Computed properties of Nb5Pb (Cmmm)

Nb5Pb was derived from V5Si (Cmmm) by replacing Si by Pb, then replacing V by Nb.

The DFT code relaxed the cell in PBEsol, with the DFT code's soft PAW datasets, plane waves to 420 eV, Gaussian smearing of 0.1 eV. A copy was also relaxed with the hybrid HSE06, the machine-learned potential MACE-MPA-0 and r2SCAN.

Computing times, on virtual CPUs of a shared AMD EPYC server
Method | k-points | One run
PBEsol | 10×10×12 | 66 s on 1 CPU
r2SCAN | 10×10×12 | 59 s on 1 CPU
HSE06 | 8×8×10 | 71 s on 8 CPUs
MACE-MPA-0 | n/a | under 1 s on 1 CPU
PBEsol+DMFT (w2dynamics) | 10×8×8 | not given
One run is the wall time to compute the 6-atom cell from scratch, at fixed geometry with those k-points, plus any analysis of its bands, orbitals and charges, which differs between methods. DMFT's k-points and times are for primitive cells, which can have fewer atoms, and one run covers its bands and all the iterations of its loop.

HSE06 tends to make a metal's bands too wide and its moments too large, so a GGA is often nearer to measurement. The density of states is a broadened average over interpolated bands, and can be 20% or more from the value at the Fermi level itself.

The crystal is orthorhombic (Cmmm). Its primitive cell in extended XYZ format, in Å:
6
Lattice="2.3201 -6.8739 0 2.3201 6.8739 0 0 0 3.4563" pbc="T T T"
Pb 2.32 0 1.728
Nb 0 0 0
Nb 2.32 -2.444 0
Nb 2.32 2.444 0
Nb 2.32 -4.639 1.728
Nb 2.32 4.639 1.728

Property | Method and value
Formation energy (eV/atom) | PBEsol gives 0.052, HSE06 gives −0.012, MACE-MPA-0 gives 0.076, r2SCAN gives 0.020
Volume per atom (Å³) | PBEsol gives 18.37, HSE06 gives 18.64, MACE-MPA-0 gives 19.05, r2SCAN gives 18.87
Bulk modulus (GPa) | PBEsol gives 170, MACE-MPA-0 gives 173, r2SCAN gives 164
Density of states at E_F (states/eV per atom) | PBEsol gives 0.84, HSE06 gives 0.61, r2SCAN gives 0.79
Shear modulus (GPa) | PBEsol gives 55, MACE-MPA-0 gives 49, r2SCAN gives 55
Debye temperature from elasticity (K) | PBEsol gives 296, MACE-MPA-0 gives 281, r2SCAN gives 298
Highest phonon at Γ (cm⁻¹) | PBEsol gives 236, HSE06 gives 239, MACE-MPA-0 gives 198, r2SCAN gives 233

It has no band gap in PBEsol, and the states at the Fermi level are mainly Nb d. It has none in HSE06 either. Dynamical mean-field theory (PBEsol+DMFT in w2dynamics; U = 3 eV and J = 0.48 eV on Nb d) describes the paramagnet at 600 K. Such results depend on U and J. The paramagnet is a Fermi liquid. It has a mass enhancement of 1.1 and no large unscreened d moment.

At 0 K, PBEsol finds no imaginary vibration at the zone centre. In PBEsol it is unstable against its elements.